Relaxed structures: Nb3SnSe2S6

Biaxial strain was applied to a sheet of Nb3SnSe2S6 in its plane. Positive strain is tensile. Only the atoms relaxed in the strained cells.

A sheet of Nb3SnSe2S6, +1.5% biaxial strain in its plane, relaxed in PBEsol (VASP):
12
Lattice="7.2086 0 0 -3.6043 6.2429 0 0 0 15.9504" pbc="T T F"
Se 1.802 1.04 6.356
S 5.406 0.91 6.577
S 0.113 4.227 6.577
S 3.492 4.227 6.577
Nb 0 0 7.975
Nb 3.604 0 7.975
Sn -1.802 3.121 7.975
Nb 1.802 3.121 7.975
S 0.113 2.016 9.374
S 3.492 2.016 9.374
S -1.802 5.332 9.374
Se 1.802 5.202 9.594

A sheet of Nb3SnSe2S6, +3% biaxial strain in its plane, relaxed in PBEsol (VASP):
12
Lattice="7.3152 0 0 -3.6576 6.3351 0 0 0 15.9504" pbc="T T F"
Se 1.829 1.056 6.373
S 5.486 0.911 6.604
S 0.125 4.296 6.604
S 3.532 4.296 6.604
Nb 0 0 7.975
Nb 3.658 0 7.975
Sn -1.829 3.168 7.975
Nb 1.829 3.168 7.975
S 0.125 2.039 9.347
S 3.532 2.039 9.347
S -1.829 5.424 9.347
Se 1.829 5.279 9.577

A sheet of Nb3SnSe2S6, +6% biaxial strain in its plane, relaxed in PBEsol (VASP):
12
Lattice="7.5282 0 0 -3.7641 6.5196 0 0 0 15.9504" pbc="T T F"
Se 1.882 1.087 6.407
S 5.646 0.915 6.658
S 0.148 4.432 6.658
S 3.616 4.432 6.658
Nb 0 0 7.975
Nb 3.764 0 7.975
Sn -1.882 3.26 7.975
Nb 1.882 3.26 7.975
S 0.148 2.088 9.293
S 3.616 2.088 9.293
S -1.882 5.604 9.293
Se 1.882 5.433 9.544
